Relaxed structures from a DFT study of interstitial W in InAs (F-43m)

They can include metastable forms and reference structures, such as a clean host or a free molecule. Learned potentials proposed many of the starting structures, and made any amorphous part.

A periodic cell (As27In27W, charge +4, net moment 2 μB), relaxed in HSE06:
55
Lattice="9.1235 0 -9.1235 0 9.1235 -9.1235 9.1235 9.1235 0" pbc="T T T"
As 13.709 13.652 -16.766
As 10.693 10.669 -16.697
As 16.717 16.682 -16.717
In 9.133 6.094 -15.161
In 12.142 9.104 -15.164
In 15.194 12.176 -15.202
As 10.64 7.597 -13.664
As 13.708 10.622 -13.707
As 16.732 13.66 -13.698
As 7.613 10.667 -13.624
As 10.72 13.76 -13.618
As 13.601 16.621 -13.647
In 6.268 6.117 -12.156
In 12.155 6.09 -12.154
In 9.136 9.103 -12.165
In 12.159 11.975 -12.153
W 12.155 15.213 -12.151
In 9.136 3.07 -12.144
In 15.174 9.103 -12.145
As 16.698 10.661 -10.682
As 13.591 13.752 -10.69
As 10.691 16.623 -10.667
As 10.643 4.572 -10.649
As 7.62 7.65 -10.588
As 13.67 7.598 -10.647
As 10.602 10.623 -10.607
As 4.588 10.658 -10.604
As 7.573 13.655 -10.611
In 12.148 3.066 -9.153
In 9.135 6.07 -9.149
In 15.179 6.096 -9.148
In 12.165 9.102 -9.146
In 6.093 9.153 -9.085
In 9.118 12.175 -9.107
In 9.013 0.149 -8.997
In 6.142 3.005 -9.029
In 3.034 6.101 -8.875
As 7.593 4.626 -7.59
As 10.579 7.65 -7.645
As 7.596 10.678 -7.59
As 13.614 10.658 -7.606
As 4.603 7.654 -7.543
As 10.602 13.652 -7.546
In 12.153 6.1 -6.315
In 6.186 0.148 -6.181
In 9.055 3.02 -6.138
In 9.097 9.148 -6.094
In 3.036 3.063 -6.029
In 6.045 6.07 -6.038
As 7.563 7.645 -4.599
As 10.597 10.656 -4.575
As 4.54 4.57 -4.537
In 3.031 0.174 -3.025
In 6.046 3.068 -3.04
In 8.913 6.119 -3.021
